Relaxed structures: InLiO

In strained InLiO, one In atom in 8 was replaced by Zn or Cd. All runs used one cell of 24 atoms, in which the atoms and the lattice normal to the strained plane relaxed.

Zn substituting for In in InLiO (P4/mmm), under -1.5% of biaxial strain in the (001) plane (on the ordered crystal's own axes), 1 in 8, relaxed in PBEsol (VASP):
{"group": "I4mm", "cell": {"a": 8.311, "c": 8.977}, "sites": [["In", "2a", 0, 0, 0.4066], ["In", "4b", 0, 0.5, 0.3765], ["In", "8c", 0.2478, 0.2478, 0.3757], ["Li", "8d", 0, 0.2437, 0.1167], ["Li", "8d", 0, 0.261, 0.6341], ["O", "2a", 0, 0, 0.0631], ["O", "2a", 0, 0, 0.6549], ["O", "4b", 0, 0.5, 0.1262], ["O", "8c", 0.248, 0.248, 0.1273], ["Zn", "2a", 0, 0, 0.8604]]}

Cd substituting for In in InLiO (P4/mmm), under -1.5% of biaxial strain in the (001) plane (on the ordered crystal's own axes), 1 in 8, relaxed in PBEsol (VASP):
{"group": "I4/mmm", "cell": {"a": 8.311, "c": 8.965}, "sites": [["Cd", "2b", 0, 0, 0.5], ["In", "2a", 0, 0, 0], ["In", "4c", 0, 0.5, 0], ["In", "8h", 0.2454, 0.2454, 0.5], ["Li", "16n", 0, 0.2491, 0.2486], ["O", "4d", 0, 0.5, 0.25], ["O", "4e", 0, 0, 0.2368], ["O", "8f", 0.25, 0.25, 0.25]]}
